Relaxed structures: Ga2PAs

In Ga2PAs, every P atom was replaced by N or Sb. Each began in the structure of Ga2PAs, and the atoms and the lattice relaxed within its symmetry.

Ga2SbAs (P3m1), relaxed in PBEsol (VASP):
{"group": "P3m1", "cell": {"a": 4.157, "c": 13.696}, "sites": [["As", "1b", "1/3", "2/3", 0.1942], ["As", "1c", "2/3", "1/3", 0.4305], ["Ga", "1b", "1/3", "2/3", 0.0148], ["Ga", "1b", "1/3", "2/3", 0.4854], ["Ga", "1c", "2/3", "1/3", 0.2497], ["Ga", "1c", "2/3", "1/3", 0.7507], ["Sb", "1b", "1/3", "2/3", 0.6796], ["Sb", "1c", "2/3", "1/3", 0.9431]]}
